Relaxed structures: Ta4NbC5

The amount of W in Ta4NbC5 was varied, by putting it in place of one Ta atom (site 1 of 2) in cells of 30 and 10 atoms. In each cell the atoms and the lattice relaxed.

Ta4NbC5 (R-3m), relaxed in PBE (VASP):
{"group": "R-3m", "cell": {"a": 3.168, "c": 38.789}, "sites": [["C", "3b", 0, 0, 0.5], ["C", "6c", 0, 0, 0.1], ["C", "6c", 0, 0, 0.2996], ["Nb", "3a", 0, 0, 0], ["Ta", "6c", 0, 0, 0.1999], ["Ta", "6c", 0, 0, 0.3999]]}

Ta4NbC5 (R-3m), relaxed in r2SCAN+rVV10 (VASP):
{"group": "R-3m", "cell": {"a": 3.157, "c": 38.667}, "sites": [["C", "3b", 0, 0, 0.5], ["C", "6c", 0, 0, 0.1001], ["C", "6c", 0, 0, 0.2995], ["Nb", "3a", 0, 0, 0], ["Ta", "6c", 0, 0, 0.1999], ["Ta", "6c", 0, 0, 0.3999]]}

Ta4NbC5 (R-3m), relaxed in LDA (SIESTA):
{"group": "R-3m", "cell": {"a": 3.123, "c": 38.251}, "sites": [["C", "3b", 0, 0, 0.5], ["C", "6c", 0, 0, 0.1001], ["C", "6c", 0, 0, 0.2994], ["Nb", "3a", 0, 0, 0], ["Ta", "6c", 0, 0, 0.1999], ["Ta", "6c", 0, 0, 0.4]]}

W substituting for Ta (site 1 of 2) in Ta4NbC5 (R-3m), 8.33% W, relaxed in PBE (VASP):
30
Lattice="-0.0001 -5.4764 0.0003 -4.7425 2.7381 -0.0006 1.5796 -0.912 -12.9196" pbc="T T T"
Nb -1.584 -0.911 -12.911
C 0 -5.474 -11.608
C -1.583 -2.74 -11.608
C -3.165 0.002 -11.596
Ta -3.163 -1.819 -10.335
Ta 0.003 -1.827 -10.329
Ta -1.587 0.911 -10.335
C 0 -3.651 -9.031
C -1.583 -0.911 -9.03
C -3.162 1.825 -9.031
Ta -1.581 -2.738 -7.748
W -3.162 0 -7.747
Ta 0 0 -7.748
C -1.581 -4.562 -6.473
C -3.163 -1.827 -6.473
C -0.001 -1.825 -6.474
Ta 0.007 -3.645 -5.18
Ta -1.589 -0.908 -5.185
Ta -3.163 1.816 -5.181
C 0 -5.475 -3.881
C -1.582 -2.739 -3.882
C -3.162 0 -3.891
Ta -3.16 -1.819 -2.581
Ta 0.003 -1.827 -2.583
Ta -1.586 0.907 -2.581
C -0.002 -3.654 -1.307
C -3.16 -3.648 -1.307
C -1.581 -0.913 -1.307
Nb -1.577 -2.733 0.001
Nb -0.003 -0.006 0.001

W substituting for Ta (site 1 of 2) in Ta4NbC5 (R-3m), 8.33% W, relaxed in LDA (SIESTA):
30
Lattice="0.0001 -5.3999 0.0002 -4.6766 2.7 -0.0004 1.558 -0.8995 -12.738" pbc="T T T"
Nb 0.001 -3.596 -12.737
Nb -1.56 -0.899 -12.733
Nb 1.556 -0.903 -12.737
C 0 -5.398 -11.437
C -1.56 -2.701 -11.437
C -3.12 0.001 -11.426
Ta -3.118 -1.796 -10.183
Ta 0.002 -1.801 -10.179
Ta -1.563 0.898 -10.183
C 0 -3.6 -8.902
C -1.561 -0.899 -8.901
C -3.118 1.8 -8.902
Ta 0 -5.399 -7.637
Ta -1.559 -2.701 -7.637
W -3.117 0 -7.638
C -1.558 -4.498 -6.38
C -3.119 -1.801 -6.381
C 0 -1.8 -6.382
Ta 0.006 -3.595 -5.108
Ta -1.565 -0.896 -5.112
Ta -3.119 1.793 -5.109
C 0 -5.399 -3.83
C -1.56 -2.7 -3.83
C -3.118 0 -3.839
Ta -3.116 -1.795 -2.55
Ta 0.003 -1.802 -2.551
Ta -1.563 0.896 -2.55
C -3.116 -3.598 -1.296
C -0.001 -3.602 -1.296
C -1.559 -0.9 -1.296

W substituting for Ta (site 1 of 2) in Ta4NbC5 (R-3m), 25% W, relaxed in PBE (VASP):
10
Lattice="-3.1548 0 0 1.5774 -2.7321 0 1.5774 0.9107 12.8621" pbc="T T T"
Nb 0 0 0.009
C 0 -1.821 1.332
Ta -1.577 -0.911 2.597
C 0 0 3.9
W 0 -1.821 5.15
C -1.577 -0.911 6.39
Ta 0 0 7.681
C 0 -1.821 8.974
Ta 1.577 -0.911 10.286
C 0 0 11.56

W substituting for Ta (site 1 of 2) in Ta4NbC5 (R-3m), 25% W, relaxed in r2SCAN+rVV10 (VASP):
10
Lattice="-3.1443 0 0 1.5722 -2.723 0 1.5722 0.9077 12.8192" pbc="T T T"
Nb 0 0 0.007
C 0 -1.815 1.334
Ta -1.572 -0.908 2.591
C 0 0 3.887
W 0 -1.815 5.135
C -1.572 -0.908 6.371
Ta 0 0 7.651
C 0 -1.815 8.941
Ta 1.572 -0.908 10.253
C 0 0 11.516

W substituting for Ta (site 1 of 2) in Ta4NbC5 (R-3m), 25% W, relaxed in LDA (SIESTA):
10
Lattice="-3.1119 0 0 1.556 -2.695 0 1.556 0.8983 12.6876" pbc="T T T"
Nb 0 0 0.008
C 0 -1.797 1.319
Ta -1.556 -0.898 2.564
C 0 0 3.846
W 0 -1.797 5.08
C -1.556 -0.898 6.308
Ta 0 0 7.581
C 0 -1.797 8.852
Ta 1.556 -0.898 10.141
C 0 0 11.396
